Relaxed structures: AlN

One point defect at a time was put into a sheet of AlN: Al vacancy; N-on-Al antisite; N vacancy. The perfect cell has 32 atoms. Its lattice was held, and the atoms relaxed.

A neutral Al vacancy in a sheet of AlN, 32-atom cell, spin-polarized, relaxed in PBE:
31
Lattice="12.5081 0 0 -6.254 10.8323 0 0 0 13" pbc="T T F"
N 4.694 0.899 6.5
N 7.814 0.899 6.5
N 1.654 0.955 6.5
N 10.854 0.955 6.5
Al -1.539 2.741 6.5
Al 1.539 2.741 6.5
Al 4.685 2.705 6.5
Al 7.823 2.705 6.5
N 0 3.648 6.5
N 3.125 3.615 6.5
N 6.254 3.611 6.5
N 9.383 3.615 6.5
Al -3.124 5.418 6.5
Al 0 5.436 6.5
Al 3.124 5.418 6.5
Al 6.254 5.422 6.5
N -1.564 6.318 6.5
N 1.564 6.318 6.5
N 4.685 6.318 6.5
N 7.823 6.318 6.5
Al -4.649 8.129 6.5
Al -1.546 8.114 6.5
Al 1.546 8.114 6.5
Al 4.649 8.129 6.5
N 6.254 8.922 6.5
N -3.095 9.008 6.5
N 0 9.028 6.5
N 3.094 9.008 6.5
Al -3.111 10.794 6.5
Al 0 10.829 6.5
Al 3.111 10.794 6.5

A neutral N-on-Al antisite in a sheet of AlN, 32-atom cell, spin-polarized, relaxed in PBE:
32
Lattice="12.5081 0 0 -6.254 10.8323 0 0 0 13" pbc="T T F"
N 0 0 6.5
Al 6.254 0.011 6.5
N 1.259 0.727 6.5
N 11.249 0.727 6.5
N 4.622 0.886 6.5
N 7.886 0.886 6.5
Al -1.493 2.621 6.5
Al 1.493 2.621 6.5
Al 4.675 2.699 6.5
Al 7.833 2.699 6.5
N 0 3.606 6.5
N 3.078 3.56 6.5
N 6.254 3.611 6.5
N 9.43 3.56 6.5
Al 0 5.413 6.5
Al 3.136 5.411 6.5
Al 6.254 5.434 6.5
Al 9.372 5.411 6.5
N -1.57 6.315 6.5
N 1.57 6.315 6.5
N 4.71 6.387 6.5
N 7.798 6.387 6.5
Al -1.566 8.126 6.5
Al 1.566 8.126 6.5
Al -4.731 8.229 6.5
Al 4.731 8.229 6.5
N -3.131 9.029 6.5
N 0 9.034 6.5
N 3.131 9.029 6.5
N 6.254 9.379 6.5
Al -3.238 10.815 6.5
Al 3.238 10.815 6.5

A neutral N vacancy in a sheet of AlN, 32-atom cell, spin-polarized, relaxed in PBE:
31
Lattice="12.5081 0 0 -6.254 10.8323 0 0 0 13" pbc="T T F"
Al 0.047 0.027 6.5
Al 3.08 0.027 6.5
Al 6.247 0 6.5
Al 9.388 0 6.5
N 4.665 0.903 6.5
N 7.818 0.901 6.5
N 10.97 0.903 6.5
Al -1.564 2.708 6.5
Al 1.564 2.653 6.5
Al 4.691 2.708 6.5
Al 7.818 2.707 6.5
N 0.013 3.588 6.5
N 3.114 3.588 6.5
N 6.252 3.61 6.5
N 9.383 3.61 6.5
Al -3.126 5.417 6.5
Al 0.004 5.41 6.5
Al 3.123 5.41 6.5
Al 6.253 5.417 6.5
N -1.562 6.32 6.5
N 1.564 6.316 6.5
N 4.689 6.32 6.5
N 7.818 6.321 6.5
Al -4.691 8.124 6.5
Al -1.567 8.131 6.5
Al 1.564 8.124 6.5
Al 4.694 8.131 6.5
N -3.14 9.049 6.5
N -0.002 9.028 6.5
N 3.129 9.028 6.5
N 6.267 9.049 6.5
